Relaxed structures: Ge2Sc2SeTe4

In Ge2Sc2SeTe4, one Sc atom in 8 (next to 2 Se and 4 Te) was replaced by Zn, Sn or Pb. All runs used one cell of 36 atoms, in which the atoms and the lattice relaxed.

Ge2Sc2SeTe4 (Cm), relaxed in r2SCAN:
{"group": "Cm", "cell": {"a": 13.177, "b": 5.843, "c": 9.34, "beta": 134.67}, "sites": [["Ge", "2a", 0.0049, 0.5, 0.9872], ["Ge", "2a", 0.2134, 0.5, 0.7831], ["Sc", "2a", 0.0907, 0, 0.4067], ["Sc", "2a", 0.3865, 0.5, 0.5866], ["Se", "2a", 0.1198, 0.5, 0.4262], ["Te", "2a", 0.0013, 0, 0.0049], ["Te", "2a", 0.1897, 0, 0.792], ["Te", "2a", 0.3017, 0.5, 0.2101], ["Te", "2a", 0.392, 0, 0.6033]]}

Ge2Sc2SeTe4 (Cm), relaxed in PBEsol:
{"group": "Cm", "cell": {"a": 12.889, "b": 5.764, "c": 9.105, "beta": 134.33}, "sites": [["Ge", "2a", 0.0001, 0.5, 0.9918], ["Ge", "2a", 0.2137, 0.5, 0.7915], ["Sc", "2a", 0.0936, 0, 0.4072], ["Sc", "2a", 0.3841, 0.5, 0.583], ["Se", "2a", 0.1141, 0.5, 0.4162], ["Te", "2a", 0.0052, 0, 0.0059], ["Te", "2a", 0.193, 0, 0.7999], ["Te", "2a", 0.3008, 0.5, 0.2028], ["Te", "2a", 0.3955, 0, 0.6017]]}

Zn substituting for Sc (next to 2 Se and 4 Te) in Ge2Sc2SeTe4 (Cm), 1 in 8, relaxed in r2SCAN:
36
Lattice="-6.6374 5.8487 6.5662 6.5944 5.7941 -6.56 -6.7019 -5.8004 -6.6554" pbc="T T T"
Sc -1.245 -0.033 -10.438
Sc 1.451 2.997 -9.308
Te -2.603 0.003 -7.984
Te -6.718 5.815 -6.662
Ge -0.32 0.037 -6.631
Te 0.045 2.935 -6.614
Ge -0.341 5.845 -6.557
Ge -4.259 0.001 -5.358
Te -3.912 -2.914 -5.314
Te -3.912 2.915 -5.305
Ge -4.364 5.817 -5.196
Ge 2.276 2.897 -5.015
Te 2.627 5.73 -4.855
Te -7.815 -2.905 -4.047
Te -1.266 -0.027 -4.042
Te -7.859 2.895 -4.026
Te -1.355 5.809 -4
Sc -7.897 -0.011 -3.94
Sc -1.275 2.859 -3.872
Se -5.411 0.006 -2.931
Se 1.131 2.655 -2.758
Sc -5.163 2.911 -2.751
Se -5.414 5.804 -2.836
Zn 1.076 6.256 -2.753
Se 1.115 8.841 -2.795
Te -9.287 0.007 -1.485
Te -2.651 2.812 -1.378
Te -2.674 8.778 -1.387
Te 0.113 5.808 -0.167
Te -6.576 2.97 -0.077
Ge -0.163 2.938 0.001
Ge -0.225 8.745 0.046
Te -3.811 5.763 1.334
Ge -4.286 2.971 1.426
Sc -7.931 2.948 2.667
Sc -5.204 5.823 3.852

Zn substituting for Sc (next to 2 Se and 4 Te) in Ge2Sc2SeTe4 (Cm), 1 in 8, relaxed in PBEsol:
36
Lattice="-6.4267 5.7623 6.4335 6.4202 5.7385 -6.4186 -6.5416 -5.7552 -6.538" pbc="T T T"
Sc -1.19 -0.021 -10.263
Sc 1.37 2.856 -9.13
Te -2.668 -0.076 -7.891
Ge -0.315 0.003 -6.52
Te -0.032 2.857 -6.506
Ge -0.204 5.748 -6.414
Te -3.824 -2.897 -5.269
Te -3.819 2.853 -5.26
Ge -4.139 -0.01 -5.228
Ge -4.12 5.742 -5.135
Ge 2.265 2.842 -4.988
Te 2.562 5.736 -4.877
Te -7.7 -2.882 -3.965
Sc -7.687 -0.013 -3.872
Te -1.319 -0.038 -3.947
Te -7.715 2.859 -3.942
Te -1.284 5.721 -3.873
Sc -1.24 2.82 -3.782
Se -5.263 -0.017 -2.799
Se 1.13 2.666 -2.663
Sc -5.056 2.809 -2.711
Se -5.225 5.74 -2.722
Se 1.136 8.762 -2.68
Zn 1.279 6.201 -2.585
Te -9.065 -0.023 -1.429
Te -2.61 2.771 -1.31
Te -2.614 8.712 -1.299
Te -6.458 2.88 -0.094
Te 0.03 5.75 -0.14
Ge -0.037 2.881 0.017
Ge -0.072 8.624 0.061
Te -3.719 5.749 1.226
Ge -4.106 2.901 1.324
Sc -7.691 2.863 2.64
Sc -5.051 5.769 3.762
Te -6.433 5.752 6.392

Sn substituting for Sc (next to 2 Se and 4 Te) in Ge2Sc2SeTe4 (Cm), 1 in 8, relaxed in r2SCAN:
36
Lattice="-6.6975 5.8078 6.7012 6.6975 5.8078 -6.7012 -6.7107 -5.8078 -6.698" pbc="T T T"
Sc -1.204 0 -10.605
Sc 1.533 2.881 -9.428
Te -2.493 0 -8.093
Te 0.09 2.905 -6.733
Ge -0.325 5.808 -6.659
Te -6.799 0 -6.565
Ge -0.195 0 -6.648
Te 2.906 5.808 -5.369
Te -3.937 -2.888 -5.305
Te -3.937 2.888 -5.305
Ge -4.299 5.808 -5.261
Ge -4.434 0 -5.199
Ge 2.35 2.886 -5.184
Te -1.227 0 -4.103
Te -1.315 5.808 -4.115
Te -7.868 -2.913 -4.008
Te -7.868 2.913 -4.008
Sc -1.274 2.89 -3.957
Sc -7.914 0 -3.861
Se 1.177 2.768 -2.891
Se -5.399 5.808 -2.884
Se 1.177 8.848 -2.891
Se -5.439 0 -2.811
Sc -5.164 2.927 -2.727
Sn 1.531 5.808 -2.732
Te -9.386 0 -1.408
Te -2.616 2.9 -1.442
Te -2.616 8.716 -1.442
Te -13.343 0 -0.037
Te -6.608 2.902 -0.032
Ge -0.229 2.903 0.101
Ge -0.229 8.713 0.101
Te -3.86 5.808 1.408
Ge -4.347 2.922 1.517
Sc -7.972 2.917 2.744
Sc -5.235 5.808 3.93

Sn substituting for Sc (next to 2 Se and 4 Te) in Ge2Sc2SeTe4 (Cm), 1 in 8, relaxed in PBEsol:
36
Lattice="-6.4604 5.7593 6.4953 6.4604 5.7593 -6.4953 -6.5568 -5.7593 -6.5758" pbc="T T T"
Sc -1.235 0 -10.346
Sc 1.369 2.867 -9.195
Te -2.514 0 -7.844
Te -0.018 2.877 -6.566
Ge -0.119 0 -6.464
Ge -0.187 5.759 -6.494
Te -3.864 -2.872 -5.258
Te -3.864 2.872 -5.258
Te 2.784 5.759 -5.328
Ge -4.235 0 -5.208
Ge -4.148 5.759 -5.205
Ge 2.339 2.868 -5.118
Te -7.75 -2.884 -3.962
Te -1.298 0 -3.965
Te -7.75 2.884 -3.962
Te -1.348 5.759 -3.973
Sc -7.718 0 -3.796
Sc -1.266 2.861 -3.835
Se -5.268 5.759 -2.765
Se -5.29 0 -2.744
Se 1.134 2.749 -2.746
Sc -5.091 2.892 -2.7
Sn 1.453 5.759 -2.692
Se 1.134 8.769 -2.746
Te -9.136 0 -1.365
Te -2.611 2.857 -1.347
Te -2.611 8.662 -1.347
Te -6.478 2.883 -0.071
Ge -0.091 2.883 0.061
Te -0.112 5.759 0.071
Ge -0.091 8.636 0.061
Te -3.759 5.759 1.3
Ge -4.121 2.891 1.377
Sc -7.727 2.898 2.661
Sc -5.076 5.759 3.816
Te -6.449 5.759 6.454

Pb substituting for Sc (next to 2 Se and 4 Te) in Ge2Sc2SeTe4 (Cm), 1 in 8, relaxed in r2SCAN:
36
Lattice="-6.7125 5.8117 6.7198 6.7125 5.8117 -6.7198 -6.7276 -5.8117 -6.7184" pbc="T T T"
Sc -1.209 0 -10.639
Sc 1.542 2.878 -9.457
Te -2.443 0 -8.107
Te 0.097 2.909 -6.751
Ge -0.173 0 -6.654
Ge -0.341 5.812 -6.684
Te -6.823 0 -6.55
Te 2.936 5.812 -5.418
Te -3.954 -2.89 -5.318
Te -3.954 2.89 -5.318
Ge -4.312 5.812 -5.284
Ge -4.443 0 -5.192
Ge 2.352 2.895 -5.203
Te -1.369 5.812 -4.161
Te -1.234 0 -4.122
Te -7.881 -2.916 -4.018
Te -7.881 2.916 -4.018
Sc -1.286 2.894 -3.976
Sc -7.933 0 -3.857
Se 1.169 2.742 -2.913
Se -5.411 5.812 -2.909
Se 1.169 8.881 -2.913
Se -5.451 0 -2.812
Sc -5.171 2.934 -2.737
Pb 1.511 5.812 -2.696
Te -2.617 2.919 -1.457
Te -2.617 8.705 -1.457
Te -9.414 0 -1.416
Te -13.375 0 -0.05
Te -6.615 2.903 -0.032
Ge -0.232 2.898 0.113
Ge -0.232 8.725 0.113
Te -3.858 5.812 1.419
Ge -4.36 2.917 1.517
Sc -7.999 2.918 2.744
Sc -5.255 5.812 3.936

Pb substituting for Sc (next to 2 Se and 4 Te) in Ge2Sc2SeTe4 (Cm), 1 in 8, relaxed in PBEsol:
36
Lattice="-6.4875 5.7471 6.5185 6.4875 5.7471 -6.5185 -6.5947 -5.7471 -6.6096" pbc="T T T"
Sc -1.26 0 -10.377
Sc 1.387 2.853 -9.235
Te -2.492 0 -7.861
Te 0 2.874 -6.592
Te -6.704 0 -6.48
Ge -0.125 0 -6.512
Ge -0.243 5.747 -6.538
Te 2.839 5.747 -5.396
Te -3.885 -2.864 -5.284
Te -3.885 2.864 -5.284
Ge -4.183 5.747 -5.255
Ge -4.257 0 -5.204
Ge 2.335 2.866 -5.133
Te -7.78 -2.88 -3.961
Te -1.297 0 -4.001
Te -7.78 2.88 -3.961
Te -1.417 5.747 -4.042
Sc -1.277 2.861 -3.86
Sc -7.741 0 -3.792
Se 1.125 2.712 -2.771
Se -5.3 5.747 -2.805
Se 1.125 8.782 -2.771
Se -5.306 0 -2.746
Sc -5.1 2.894 -2.717
Pb 1.429 5.747 -2.689
Te -9.203 0 -1.383
Te -2.613 2.894 -1.369
Te -2.613 8.6 -1.369
Te -6.487 2.873 -0.074
Ge -0.12 2.871 0.092
Ge -0.12 8.623 0.092
Te -3.74 5.747 1.309
Ge -4.152 2.881 1.385
Sc -7.765 2.886 2.659
Sc -5.113 5.747 3.812
Te -6.478 5.747 6.464
